Relaxed structures: Y3Si

One point defect at a time was put into Y3Si: Si vacancy; Y vacancy (14-fold site); Y vacancy (3-fold site). The perfect cell has 32 atoms. Its lattice was held, and the atoms relaxed.

Y3Si (Pnma), relaxed in PBEsol:
{"group": "Pnma", "cell": {"a": 7.656, "b": 9.035, "c": 6.171}, "sites": [["Si", "4c", 0.1198, 0.75, 0.5632], ["Y", "4c", 0.0321, 0.25, 0.8757], ["Y", "8d", 0.1778, 0.056, 0.3512]]}

A neutral Si vacancy in Y3Si (Pnma), 32-atom cell, relaxed in r2SCAN:
31
Lattice="-7.7221 0 -6.3178 7.7221 0 -6.3178 0 -9.1961 6.3178" pbc="T T T"
Y -1.402 -0.494 -10.451
Si 0.937 -2.229 -9.865
Y -0.239 -2.317 -7.128
Si -2.89 -2.256 -5.911
Si 4.832 -2.342 -5.911
Y 0.171 -6.897 -5.604
Y 2.515 -4.124 -5.358
Y -5.207 -0.474 -5.358
Y -5.211 -3.946 -5.337
Y 2.511 -0.652 -5.337
Y 4.211 -6.897 -4.097
Y -1.402 -4.104 -4.133
Y 6.392 -4.081 -4.103
Y -1.33 -0.517 -4.103
Y -3.669 -6.897 -3.932
Si 0.937 -2.369 -3.547
Si -0.933 -6.897 -2.804
Y -4.109 -2.273 -2.322
Y 3.613 -2.325 -2.322
Y 1.364 -8.671 -2.237
Y -6.35 -5.099 -2.211
Y 1.364 -5.123 -2.237
Y 5.091 -8.677 -0.951
Y 5.091 -5.118 -0.951
Y -2.45 -8.665 -0.938
Y -2.45 -5.129 -0.938
Y -0.239 -2.281 -0.81
Si -4.803 -6.897 -0.456
Y 0.301 -6.897 0.908
Si -0.952 -6.897 3.652
Y 1.372 -8.695 4.107

A neutral Si vacancy in Y3Si (Pnma), 32-atom cell, relaxed in PBEsol:
31
Lattice="-7.6558 0 -6.171 7.6558 0 -6.171 0 -9.0345 6.171" pbc="T T T"
Y -1.41 -0.467 -10.193
Si 0.902 -2.188 -9.637
Y -0.233 -2.285 -6.926
Si 4.777 -2.3 -5.776
Si -2.879 -2.217 -5.776
Y 0.176 -6.776 -5.524
Y 2.486 -4.06 -5.257
Y -5.17 -0.457 -5.257
Y -5.183 -3.882 -5.232
Y 2.473 -0.636 -5.232
Y 4.185 -6.776 -3.982
Y -1.41 -4.051 -4.022
Y 6.315 -4.017 -3.973
Y -1.341 -0.501 -3.973
Y -3.651 -6.776 -3.831
Si 0.902 -2.33 -3.466
Si -0.907 -6.776 -2.762
Y 3.578 -2.281 -2.294
Y -4.078 -2.236 -2.294
Y 1.38 -8.517 -2.193
Y -6.277 -4.996 -2.19
Y 1.38 -5.035 -2.193
Y -2.398 -8.511 -0.898
Y 5.033 -8.524 -0.902
Y -2.398 -5.041 -0.898
Y 5.033 -5.028 -0.902
Y -0.233 -2.232 -0.755
Si -4.734 -6.776 -0.457
Y 0.312 -6.776 0.879
Si -0.918 -6.776 3.587
Y 1.379 -8.555 3.981

A neutral Y vacancy (14-fold site) in Y3Si (Pnma), 32-atom cell, relaxed in r2SCAN:
31
Lattice="-7.7221 0 -6.3178 7.7221 0 -6.3178 0 -9.1961 6.3178" pbc="T T T"
Y -1.254 -0.38 -10.582
Si 0.925 -2.23 -9.908
Y -0.246 -2.259 -7.139
Si -2.905 -2.334 -5.924
Si 4.817 -2.264 -5.924
Y 2.514 -4.106 -5.415
Y -5.209 -0.492 -5.415
Y -5.162 -4.082 -5.267
Y 2.56 -0.516 -5.267
Y -1.254 -4.218 -4.264
Y 4.146 -6.897 -4.09
Y 6.353 -4.015 -4.112
Y -1.369 -0.583 -4.112
Y -3.748 -6.897 -3.733
Si 0.925 -2.368 -3.59
Si -0.896 -6.897 -2.657
Y -4.157 -2.308 -2.346
Y 3.565 -2.29 -2.346
Y 1.427 -8.671 -2.073
Y -6.505 -5.129 -2.086
Y 1.427 -5.123 -2.073
Y -2.479 -8.749 -1.041
Y 5.163 -8.695 -1.042
Y 5.163 -5.099 -1.042
Y -2.479 -5.045 -1.041
Y -0.246 -2.339 -0.822
Si -4.698 -6.897 -0.508
Si 2.935 -6.897 -0.239
Y 0.244 -6.897 0.823
Si -1.024 -6.897 3.453
Y 1.217 -8.665 4.231

A neutral Y vacancy (14-fold site) in Y3Si (Pnma), 32-atom cell, relaxed in PBEsol:
31
Lattice="-7.6558 0 -6.171 7.6558 0 -6.171 0 -9.0345 6.171" pbc="T T T"
Y -1.195 -0.303 -10.351
Si 0.902 -2.214 -9.669
Y -0.255 -2.223 -6.941
Si -2.909 -2.315 -5.771
Si 4.747 -2.202 -5.771
Y 2.449 -4.038 -5.299
Y -5.207 -0.479 -5.299
Y -5.143 -4.039 -5.146
Y 2.513 -0.478 -5.146
Y -1.195 -4.214 -4.18
Y 6.273 -3.947 -3.997
Y -1.383 -0.571 -3.997
Y 4.053 -6.776 -3.926
Y -3.657 -6.776 -3.642
Si 0.902 -2.303 -3.498
Si -0.862 -6.776 -2.52
Y -4.104 -2.276 -2.335
Y 3.552 -2.241 -2.335
Y -6.444 -5.041 -2.071
Y 1.431 -8.554 -2.037
Y 1.431 -4.998 -2.037
Y -2.457 -8.618 -0.994
Y 5.154 -8.535 -0.999
Y 5.154 -5.017 -0.999
Y -2.457 -4.934 -0.994
Y -0.255 -2.294 -0.77
Si -4.632 -6.776 -0.482
Si 2.923 -6.776 -0.262
Y 0.228 -6.776 0.724
Si -1.015 -6.776 3.314
Y 1.212 -8.51 4.1

A neutral Y vacancy (3-fold site) in Y3Si (Pnma), 32-atom cell, relaxed in r2SCAN:
31
Lattice="-7.7221 0 -6.3178 7.7221 0 -6.3178 0 -9.1961 6.3178" pbc="T T T"
Y -1.25 -0.531 -10.31
Si 0.953 -2.454 -9.929
Y -0.257 -2.239 -7.17
Si -2.927 -2.295 -5.911
Si 4.805 -2.223 -5.911
Y 0.168 -6.802 -5.486
Y 2.424 -0.515 -5.513
Y -5.173 -4.145 -5.353
Y 2.507 -4.034 -5.315
Y -5.261 -0.584 -5.333
Y 6.328 -4.102 -4.196
Y -3.571 -6.992 -4.055
Y -1.36 -4.064 -4.122
Y -1.347 -0.531 -4.102
Y 4.062 -6.95 -3.837
Si 0.961 -2.285 -3.545
Si -0.974 -6.923 -2.726
Y -4.117 -2.229 -2.368
Y 3.62 -2.229 -2.354
Y 1.34 -5.201 -2.193
Y -6.356 -5.103 -2.158
Y -2.547 -5.138 -1.027
Y 5.246 -5.086 -1.024
Y -2.604 -8.619 -0.862
Y 5.367 -8.618 -0.884
Y -0.235 -2.308 -0.81
Si 2.995 -6.914 -0.469
Si -4.88 -6.876 -0.239
Y 0.264 -6.942 0.725
Si -0.932 -6.875 3.502
Y 1.379 -8.648 4.112

A neutral Y vacancy (3-fold site) in Y3Si (Pnma), 32-atom cell, relaxed in PBEsol:
31
Lattice="-7.6558 0 -6.171 7.6558 0 -6.171 0 -9.0345 6.171" pbc="T T T"
Y -1.194 -0.501 -10.036
Si 0.932 -2.438 -9.708
Y -0.258 -2.226 -6.99
Si -2.927 -2.23 -5.791
Si 4.745 -2.178 -5.728
Y 0.165 -6.676 -5.376
Y 2.362 -0.489 -5.439
Y -5.132 -4.071 -5.28
Y 2.461 -3.966 -5.23
Y -5.253 -0.536 -5.181
Y 6.25 -4.048 -4.058
Y -1.396 -3.985 -3.985
Y -1.349 -0.509 -3.997
Y -3.543 -6.878 -3.945
Y 4.015 -6.837 -3.707
Si 0.934 -2.248 -3.461
Si -0.945 -6.782 -2.653
Y 3.612 -2.194 -2.363
Y -4.094 -2.184 -2.305
Y 1.356 -5.088 -2.204
Y -6.26 -5.034 -2.148
Y -2.524 -5.037 -0.958
Y 5.232 -4.995 -0.973
Y -2.561 -8.469 -0.83
Y 5.341 -8.499 -0.843
Y -0.238 -2.286 -0.748
Si 2.992 -6.789 -0.484
Si -4.823 -6.766 -0.235
Y 0.263 -6.796 0.67
Si -0.904 -6.77 3.418
Y 1.383 -8.52 4.002
